Hexagonal Gd3MnGaS7 from first principles

The starting structure is Materials Project mp-1191699.

VASP relaxed the atoms and the lattice in PBE+U, with PBE PAW potentials (S, Mn_pv, Ga_d, Gd), a 520 eV cutoff, Gaussian smearing of 0.05 eV, U = 6 eV on Gd f and 3×3×4 k-points along the computed cell's own vectors. The spins are collinear and spin–orbit coupling is left out, so no moment has an orbital part. An atom's moment is the part within a sphere round it, so the atoms' moments needn't add up to the cell's. In a test, such moments on V to Ni lay typically 0.2 to 0.4 μB from measured ordered moments. In a test, a search of spin orders like the one below ended with antiparallel spins for three in four known antiferromagnets, and with parallel ones for seven in eight ferromagnets.

Computing times, on virtual CPUs of a shared Intel Xeon server
Method | k-points | Work | Runs | Total CPU time
PBE+U (VASP) | 3×3×4 | 1 cell of 24 atoms, relaxed | 9 | 45 h
A total includes any relaxation, mostly from another method's geometry, and further runs for band edges, spin states, other properties or references, whose cells and meshes can differ.

The PBE+U formation energy is against the pure elements, each relaxed by the same method. It includes the fitted corrections of Wang et al. (2021) that the Materials Project uses: −0.503 eV for each S. In a test on known compounds, such values lay typically 0.05 eV per atom from measured enthalpies, and over 0.18 in one case of ten. It doesn't show whether the crystal is stable against other compounds.

Property | Method and value
Net spin moment of the 24-atom cell | PBE+U gives 0.00 μB
Formation energy | PBE+U gives −1.818 eV/atom
Volume | PBE+U gives 21.41 Å³ per atom

In PBE+U the state given has antiparallel spins that cancel, and a gap at the computed k-points. Its spins started with sizes of 5 μB on Mn and 7 μB on Gd. The crystal was first relaxed from a start with parallel spins, and two other patterns of signs were then tried at that geometry. The lower lay 35 meV per atom of Gd or Mn below the first state, so it was relaxed in its turn and is the one given. The first had parallel spins, with a net moment of 52.00 μB for this cell. An order that wasn't tried may lie lower. The relaxation kept the symmetry of the atoms and their starting spins. Any distortions of under 0.02 Å were then averaged out.

The crystal is hexagonal (P63). Its 24-atom cell in extended XYZ format, in Å:
24
Lattice="9.8052 0 0 -4.9026 8.4916 0 0 0 6.1727" pbc="T T T"
S -0.186 2.029 5.016
S -3.052 7.638 5.016
S 3.238 7.316 5.016
S 5.089 6.462 1.93
S 7.955 0.853 1.93
S 1.664 1.176 1.93
S 1.651 4.4 3.069
S -1.917 4.862 3.069
S 0.266 7.721 3.069
S 3.252 4.091 6.155
S 6.82 3.63 6.155
S 4.636 0.771 6.155
S 0 5.661 0.132
S 4.903 2.831 3.218
Mn 0 0 0.265
Mn 0 0 3.351
Ga 0 5.661 4.039
Ga 4.903 2.831 0.953
Gd -0.374 3.206 1.427
Gd -1.939 7.212 1.427
Gd 2.313 6.565 1.427
Gd 5.276 5.285 4.513
Gd 6.842 1.28 4.513
Gd 2.59 1.927 4.513

Spin moments in μB, in the same order of atoms:
PBE+U: 0.00 0.00 0.00 0.00 0.00 0.00 0.02 0.02 0.02 −0.02 −0.02 −0.02 0.03 −0.03 4.06 −4.06 0.00 0.00 −6.87 −6.87 −6.87 6.87 6.87 6.87